Relaxed structures: ZnGeO3

In ZnGeO3, every Ge atom was replaced by Si or Sn. Each began in the structure of ZnGeO3, and the atoms and the lattice relaxed within its symmetry.

ZnGeO3 (Amm2), relaxed in AM05+U (VASP):
{"group": "Amm2", "cell": {"a": 2.998, "b": 5.543, "c": 8.551}, "sites": [["Ge", "2b", 0.5, 0, 0.6327], ["O", "2a", 0, 0, 0.756], ["O", "4e", 0.5, 0.2299, 0.0261], ["Zn", "2a", 0, 0, 0.9981]]}

ZnGeO3 (Amm2), relaxed in vdW-DF-cx (SIESTA):
{"group": "Amm2", "cell": {"a": 3.061, "b": 5.607, "c": 8.303}, "sites": [["Ge", "2b", 0.5, 0, 0.6321], ["O", "2a", 0, 0, 0.7553], ["O", "4e", 0.5, 0.2343, 0.0202], ["Zn", "2a", 0, 0, 0.0112]]}

ZnSiO3 (Amm2), relaxed in AM05+U (VASP):
{"group": "Amm2", "cell": {"a": 2.861, "b": 5.363, "c": 8.299}, "sites": [["O", "2a", 0, 0, 0.7444], ["O", "4e", 0.5, 0.2441, 0.0318], ["Si", "2b", 0.5, 0, 0.633], ["Zn", "2a", 0, 0, 0.9981]]}

ZnSiO3 (Amm2), relaxed in vdW-DF-cx (SIESTA):
{"group": "Amm2", "cell": {"a": 2.924, "b": 5.474, "c": 8.064}, "sites": [["O", "2a", 0, 0, 0.744], ["O", "4e", 0.5, 0.2475, 0.0253], ["Si", "2b", 0.5, 0, 0.6317], ["Zn", "2a", 0, 0, 0.0126]]}

ZnSnO3 (Amm2), relaxed in r2SCAN (VASP):
{"group": "Amm2", "cell": {"a": 3.204, "b": 5.881, "c": 8.85}, "sites": [["O", "2a", 0, 0, 0.7647], ["O", "4e", 0.5, 0.2169, 0.022], ["Sn", "2b", 0.5, 0, 0.6331], ["Zn", "2a", 0, 0, 0.9973]]}

ZnSnO3 (Amm2), relaxed in AM05+U (VASP):
{"group": "Amm2", "cell": {"a": 3.166, "b": 5.824, "c": 8.896}, "sites": [["O", "2a", 0, 0, 0.7675], ["O", "4e", 0.5, 0.2141, 0.0217], ["Sn", "2b", 0.5, 0, 0.6329], ["Zn", "2a", 0, 0, 0.9951]]}

ZnSnO3 (Amm2), relaxed in vdW-DF-cx (SIESTA):
{"group": "Amm2", "cell": {"a": 3.249, "b": 5.891, "c": 8.737}, "sites": [["O", "2a", 0, 0, 0.7685], ["O", "4e", 0.5, 0.2155, 0.0158], ["Sn", "2b", 0.5, 0, 0.6332], ["Zn", "2a", 0, 0, 0.0057]]}

ZnSiO3 (Amm2), held on the lattice of ZnGeO3, relaxed in AM05+U (VASP):
{"group": "Amm2", "cell": {"a": 2.998, "b": 5.543, "c": 8.553}, "sites": [["O", "2a", 0, 0, 0.7334], ["O", "4e", 0.5, 0.2422, 0.036], ["Si", "2b", 0.5, 0, 0.6297], ["Zn", "2a", 0, 0, 0.0038]]}

ZnSiO3 (Amm2), held on the lattice of ZnGeO3, relaxed in vdW-DF-cx (SIESTA):
{"group": "Amm2", "cell": {"a": 3.061, "b": 5.607, "c": 8.303}, "sites": [["O", "2a", 0, 0, 0.7369], ["O", "4e", 0.5, 0.2436, 0.0323], ["Si", "2b", 0.5, 0, 0.6297], ["Zn", "2a", 0, 0, 0.0078]]}
